Relaxed structures: Ga4PAs3

One point defect at a time was put into Ga4PAs3: P vacancy (site 1 of 2); As-on-P antisite (site 2 of 2); As interstitial. The perfect cell has 32 atoms. Its lattice was held, and the atoms relaxed.

Ga4PAs3 (Pm), relaxed in PBEsol:
{"group": "Pm", "cell": {"a": 6.861, "b": 3.963, "c": 13.136, "beta": 100.04}, "sites": [["As", "1a", 0.4367, 0, 0.3141], ["As", "1a", 0.689, 0, 0.0615], ["As", "1b", 0.1852, 0.5, 0.0602], ["As", "1b", 0.4359, 0.5, 0.8104], ["As", "1b", 0.6894, 0.5, 0.5645], ["As", "1b", 0.9394, 0.5, 0.3147], ["Ga", "1a", 0.2427, 0, 0.7471], ["Ga", "1a", 0.4939, 0, 0.5039], ["Ga", "1a", 0.7508, 0, 0.251], ["Ga", "1a", 0.9991, 0, 0.9938], ["Ga", "1b", 0.0079, 0.5, 0.5035], ["Ga", "1b", 0.2491, 0.5, 0.2489], ["Ga", "1b", 0.4989, 0.5, 0.9989], ["Ga", "1b", 0.7575, 0.5, 0.753], ["P", "1a", 0.1862, 0, 0.5638], ["P", "1a", 0.9382, 0, 0.8108]]}

A neutral P vacancy (site 1 of 2) in Ga4PAs3 (Pm), 32-atom cell, relaxed in PBEsol:
31
Lattice="-6.8611 3.9626 0.0008 -6.8611 -3.9626 0.0008 4.5725 0 12.9348" pbc="T T T"
As -9.139 0 0.74
As -5.746 -1.978 0.78
As -2.282 0 0.818
As -5.746 1.978 0.78
Ga -5.731 -1.963 3.229
Ga -5.731 1.963 3.229
Ga -9.072 0 3.266
Ga -2.25 0 3.279
As -11.419 0 4.013
As -4.565 0 4.072
As -7.966 -2.006 4.188
As -7.966 2.006 4.188
Ga -11.214 0 6.428
Ga -4.658 0 6.521
Ga -1.007 -1.884 6.697
Ga -1.007 1.884 6.697
As -3.406 -1.942 7.342
P -6.877 0 7.347
As -3.406 1.942 7.342
Ga -0.188 0 9.206
Ga -6.893 0 9.714
Ga -3.464 -1.989 9.786
Ga -3.464 1.989 9.786
As -5.824 -2.078 10.419
P -2.313 0 10.421
As -5.824 2.078 10.419
P -9.164 0 10.491
Ga -2.271 0 12.8
Ga 1.112 -1.953 12.886
Ga -9.159 0 12.853
Ga 1.112 1.953 12.886

A neutral As-on-P antisite (site 2 of 2) in Ga4PAs3 (Pm), 32-atom cell, relaxed in PBEsol:
32
Lattice="-6.8611 3.9626 0.0008 -6.8611 -3.9626 0.0008 4.5725 0 12.9348" pbc="T T T"
As -5.723 -1.972 0.793
As -9.136 0 0.8
As -2.286 0 0.809
As -5.723 1.972 0.793
Ga -5.719 -1.978 3.227
Ga -5.719 1.978 3.227
Ga -9.145 0 3.251
Ga -2.288 0 3.253
As -7.996 -1.982 4.072
As -11.445 0 4.066
As -4.583 0 4.06
As -7.996 1.982 4.072
Ga -7.959 -1.981 6.513
Ga -4.624 0 6.497
Ga 2.237 0 6.519
Ga -7.959 1.981 6.513
As -3.426 -1.974 7.289
P -6.864 0 7.277
P -0.012 0 7.289
As -3.426 1.974 7.289
Ga -6.859 0 9.641
Ga -3.41 -1.939 9.72
Ga -0.045 0 9.657
Ga -3.41 1.939 9.72
As -5.727 -1.983 10.484
As -9.141 0 10.492
P -2.278 0 10.489
As -5.727 1.983 10.484
Ga -5.723 -1.978 12.922
Ga -9.143 0 12.924
Ga -2.284 0 12.856
Ga -5.723 1.978 12.922

A neutral As interstitial in Ga4PAs3 (Pm), 32-atom cell, relaxed in PBEsol:
33
Lattice="-6.8611 3.9626 0.0008 -6.8611 -3.9626 0.0008 4.5725 0 12.9348" pbc="T T T"
As -2.143 0.137 0.577
As -5.597 -1.876 0.731
As -5.63 2.033 0.669
As -9.045 0.043 0.815
As -2.945 0.719 2.789
Ga -5.188 1.968 3.044
Ga -5.764 -2.146 3.129
Ga -8.857 0.118 3.291
As -8.034 -2.063 3.991
As -11.231 0.065 4.054
As -7.71 2.125 4.071
Ga -3.25 -1.207 4.321
As -5.594 -0.029 4.407
Ga 2.266 0.011 6.508
Ga -7.831 1.882 6.478
Ga -1.097 1.88 6.492
Ga -4.666 -0.05 6.708
As -3.323 -2.008 7.282
P 0.03 -0.059 7.283
As -3.418 1.967 7.281
P -6.919 -0.098 7.383
Ga 0.016 0.029 9.644
Ga -3.319 -1.956 9.712
Ga -6.937 0.036 9.697
Ga -3.354 1.992 9.721
As -5.674 -1.916 10.368
P -9.142 0.019 10.499
P -2.22 0.027 10.452
As -5.688 2.001 10.472
Ga -5.644 -1.869 12.76
Ga -8.969 0.091 12.827
Ga -2.234 0.065 12.802
Ga -5.58 2.032 12.906
